Relaxed structures: TiWTe8

In TiWTe8, every Ti atom was replaced by Ge or Zr. Each began in the structure of TiWTe8, and the atoms and the lattice relaxed within its symmetry.

TiWTe8 (P422), relaxed in WC (SIESTA):
{"group": "P422", "cell": {"a": 6.522, "c": 6.752}, "sites": [["Te", "8p", 0.1464, 0.3226, 0.2543], ["Ti", "1a", 0, 0, 0], ["W", "1b", 0, 0, 0.5]]}

ZrWTe8 (P422), relaxed in WC (SIESTA):
{"group": "P422", "cell": {"a": 6.552, "c": 6.89}, "sites": [["Te", "8p", 0.1476, 0.3272, 0.2624], ["W", "1b", 0, 0, 0.5], ["Zr", "1a", 0, 0, 0]]}

ZrWTe8 (P422), held on the lattice of TiWTe8, relaxed in PBEsol (VASP):
{"group": "P422", "cell": {"a": 6.43, "c": 6.762}, "sites": [["Te", "8p", 0.1489, 0.3294, 0.2635], ["W", "1b", 0, 0, 0.5], ["Zr", "1a", 0, 0, 0]]}
